Relaxed structures: LaNi3

Biaxial strain was applied to LaNi3 in the (0001) plane. Positive strain is tensile. The atoms and the rest of the lattice relaxed, so that the only stress is the imposed one.

LaNi3 (R-3m), relaxed in PBEsol (VASP):
{"group": "R-3m", "cell": {"a": 4.967, "c": 24.633}, "sites": [["La", "3a", 0, 0, 0], ["La", "6c", 0, 0, 0.1382], ["Ni", "3b", 0, 0, 0.5], ["Ni", "6c", 0, 0, 0.3324], ["Ni", "18h", 0.0014, 0.5007, 0.0808]]}

LaNi3 (R-3m), -1% biaxial strain in the (0001) plane, relaxed in PBEsol (VASP):
{"group": "R-3m", "cell": {"a": 4.917, "c": 24.855}, "sites": [["La", "3a", 0, 0, 0], ["La", "6c", 0, 0, 0.1378], ["Ni", "3b", 0, 0, 0.5], ["Ni", "6c", 0, 0, 0.3324], ["Ni", "18h", 0.0012, 0.5006, 0.0807]]}

LaNi3 (R-3m), -0.5% biaxial strain in the (0001) plane, relaxed in PBEsol (VASP):
{"group": "R-3m", "cell": {"a": 4.942, "c": 24.743}, "sites": [["La", "3a", 0, 0, 0], ["La", "6c", 0, 0, 0.138], ["Ni", "3b", 0, 0, 0.5], ["Ni", "6c", 0, 0, 0.3324], ["Ni", "18h", 0.0013, 0.5006, 0.0807]]}

LaNi3 (R-3m), +0.5% biaxial strain in the (0001) plane, relaxed in PBEsol (VASP):
{"group": "R-3m", "cell": {"a": 4.991, "c": 24.524}, "sites": [["La", "3a", 0, 0, 0], ["La", "6c", 0, 0, 0.1384], ["Ni", "3b", 0, 0, 0.5], ["Ni", "6c", 0, 0, 0.3323], ["Ni", "18h", 0.0016, 0.5008, 0.0809]]}

LaNi3 (R-3m), +1% biaxial strain in the (0001) plane, relaxed in PBEsol (VASP):
{"group": "R-3m", "cell": {"a": 5.016, "c": 24.417}, "sites": [["La", "3a", 0, 0, 0], ["La", "6c", 0, 0, 0.1385], ["Ni", "3b", 0, 0, 0.5], ["Ni", "6c", 0, 0, 0.3323], ["Ni", "18h", 0.0017, 0.5009, 0.0809]]}

LaNi3 (R-3m), +1% biaxial strain in the (0001) plane, other dimensions held, relaxed in PBEsol (VASP):
{"group": "R-3m", "cell": {"a": 5.016, "c": 24.633}, "sites": [["La", "3a", 0, 0, 0], ["La", "6c", 0, 0, 0.1383], ["Ni", "3b", 0, 0, 0.5], ["Ni", "6c", 0, 0, 0.3323], ["Ni", "18h", 0.0018, 0.5009, 0.0808]]}
